Relaxed structures: K3Nb2S11

In K3Nb2S11, every K atom was replaced by Li, Na, Rb or Cs. Each began in the structure of K3Nb2S11, and the atoms and the lattice relaxed within its symmetry.

K3Nb2S11 (C2/c), relaxed in PBEsol:
{"group": "C2/c", "cell": {"a": 35.284, "b": 7.863, "c": 12.102, "beta": 100.15}, "sites": [["K", "8f", 0.0328, 0.1754, 0.5966], ["K", "8f", 0.1176, 0.279, 0.33], ["K", "8f", 0.2094, 0.3521, 0.7563], ["Nb", "8f", 0.0826, 0.1954, 0.9274], ["Nb", "8f", 0.1774, 0.2108, 0.0827], ["S", "8f", 0.0383, 0.4351, 0.9321], ["S", "8f", 0.0448, 0.0197, 0.3522], ["S", "8f", 0.0509, 0.2974, 0.0805], ["S", "8f", 0.1069, 0.3235, 0.7717], ["S", "8f", 0.1191, 0.0373, 0.0962], ["S", "8f", 0.1309, 0.4426, 0.0523], ["S", "8f", 0.1413, 0.1334, 0.8576], ["S", "8f", 0.1649, 0.097, 0.552], ["S", "8f", 0.1832, 0.4866, 0.998], ["S", "8f", 0.2025, 0.235, 0.2642], ["S", "8f", 0.2349, 0.1359, 0.0033]]}

Rb3Nb2S11 (C2/c), held on the lattice of K3Nb2S11, relaxed in PBEsol:
{"group": "C2/c", "cell": {"a": 35.284, "b": 7.864, "c": 12.102, "beta": 100.15}, "sites": [["Nb", "8f", 0.083, 0.2056, 0.4188], ["Nb", "8f", 0.1765, 0.2117, 0.5771], ["Rb", "8f", 0.0334, 0.193, 0.0868], ["Rb", "8f", 0.1126, 0.2816, 0.8233], ["Rb", "8f", 0.2098, 0.3456, 0.2497], ["S", "8f", 0.0398, 0.4529, 0.4147], ["S", "8f", 0.0433, 0.003, 0.8447], ["S", "8f", 0.0508, 0.3239, 0.5666], ["S", "8f", 0.1098, 0.3192, 0.2635], ["S", "8f", 0.1174, 0.0416, 0.5885], ["S", "8f", 0.1311, 0.4472, 0.544], ["S", "8f", 0.1417, 0.1269, 0.3548], ["S", "8f", 0.1631, 0.095, 0.0458], ["S", "8f", 0.184, 0.4854, 0.4922], ["S", "8f", 0.1998, 0.2321, 0.7597], ["S", "8f", 0.2349, 0.1359, 0.5021]]}
